Relaxed structures: NiSb

Films of NiSb with (11-20) faces were cut to different thicknesses. Each has the bulk's composition, and bare surfaces. The in-plane lattice was held at the bulk's, and all atoms relaxed.

The (11-20) surface of NiSb (P63/mmc), 3.9 Å film, relaxed in r2SCAN (VASP):
8
Lattice="5.1299 0 0 0 6.8 0 0 0 14.9569" pbc="T T F"
Sb 3.847 1.7 6.209
Sb 1.282 5.1 6.209
Ni 0 0 7.478
Ni 2.565 0 7.478
Ni 0 3.4 7.478
Ni 2.565 3.4 7.478
Sb 1.282 1.7 8.748
Sb 3.847 5.1 8.748

The (11-20) surface of NiSb (P63/mmc), 5.9 Å film, relaxed in r2SCAN (VASP):
12
Lattice="5.1299 0 0 0 6.8 0 0 0 16.9138" pbc="T T F"
Sb 3.847 1.191 6.463
Sb 1.282 5.609 6.463
Ni 0 3.4 6.733
Ni 2.565 3.4 6.733
Ni 0 0 8.457
Ni 2.565 0 8.457
Sb 1.282 2.17 8.457
Sb 3.847 4.63 8.457
Ni 0 3.4 10.18
Ni 2.565 3.4 10.18
Sb 3.847 1.191 10.451
Sb 1.282 5.609 10.451

The (11-20) surface of NiSb (P63/mmc), 7.8 Å film, relaxed in r2SCAN (VASP):
16
Lattice="5.1299 0 0 0 6.8 0 0 0 18.8706" pbc="T T F"
Sb 3.847 1.217 6.437
Sb 1.282 5.583 6.437
Ni 0 3.4 6.724
Ni 2.565 3.4 6.724
Ni 0 0 8.395
Ni 2.565 0 8.395
Sb 1.282 2.231 8.481
Sb 3.847 4.569 8.481
Sb 3.847 1.169 10.39
Sb 1.282 5.631 10.39
Ni 0 3.4 10.476
Ni 2.565 3.4 10.476
Ni 0 0 12.146
Ni 2.565 0 12.146
Sb 1.282 2.183 12.434
Sb 3.847 4.617 12.434
